Triclinic HfZrMo2O10 from first principles

This crystal was built from ZrMoO5 (C2/c) by replacing 50% of the Zr by Hf in an ordered pattern.

Structure relaxed by r2SCAN in our DFT code. Relaxed separately: the hybrid HSE06 (our DFT code), PBEsol (our DFT code) and the machine-learned potential CHGNet 0.3.0+D3(BJ).

Computing times, on virtual CPUs of a shared AMD EPYC server
Method | k-points | One run
r2SCAN (our DFT code) | 5×5×4 | 97 s on 1 CPU
r2SCAN (GPAW) | 5×5×4 | not given
PBEsol (our DFT code) | 5×5×4 | 59 s on 1 CPU
MS-PBEl (VASP) | 5×5×4 | not given
r2SCAN+D3(BJ) (our DFT code) | 5×5×4 | 57 s on 1 CPU
HSE06 (our DFT code) | 5×5×4 | 56 s on 4 CPUs
TPSSh (VASP) | 3×3×2 | not given
CHGNet 0.3.0+D3(BJ) | n/a | under 1 s on 1 CPU
One run is the wall time to compute the 14-atom cell from scratch, at fixed geometry with those k-points, plus any analysis of its bands, orbitals and charges, which differs between methods.

Triclinic, P-1 (No. 2), with a = 5.771 Å, b = 5.815 Å, c = 7.793 Å, α = 69.7°, β = 70.0°, γ = 89.4°
O 2i (0.050, 0.953, 0.249), 2i (0.732, 0.240, 0.439), 2i (0.753, 0.269, 0.062), 2i (0.305, 0.295, 0.842), 2i (0.289, 0.302, 0.347)
Hf 1b (0, 0, 1/2)
Zr 1a (0, 0, 0)
Mo 2i (0.613, 0.383, 0.251)

Hf has 6 O at 1.99 to 2.14 Å; Zr has 6 O at 1.99 to 2.18 Å; Mo has 4 O at 1.76 to 1.77 Å.

Property | Method and value
Band gap (eV) | r2SCAN gives 2.49, HSE06 gives 3.66, PBEsol gives 2.03
Formation energy (eV/atom) | r2SCAN gives −2.720, HSE06 gives −2.578, PBEsol gives −2.556
Volume per atom (Å³) | r2SCAN gives 16.34, HSE06 gives 17.33, PBEsol gives 17.16, CHGNet 0.3.0+D3(BJ) gives 16.13
Bulk modulus (GPa) | PBEsol gives 38, CHGNet 0.3.0+D3(BJ) gives 40
Harmonic-mean electron mass (m_e) | r2SCAN gives 1.181, PBEsol gives 0.998
Long-wavelength refractive index | PBEsol gives 1.98
Shear modulus (GPa) | PBEsol gives 22, CHGNet 0.3.0+D3(BJ) gives 23

In r2SCAN the gap is nearly direct; the valence edge is mainly O p.

At 0 K, PBEsol finds no imaginary vibration at the zone centre, though CHGNet 0.3.0+D3(BJ) finds a vibration that is very soft or unstable.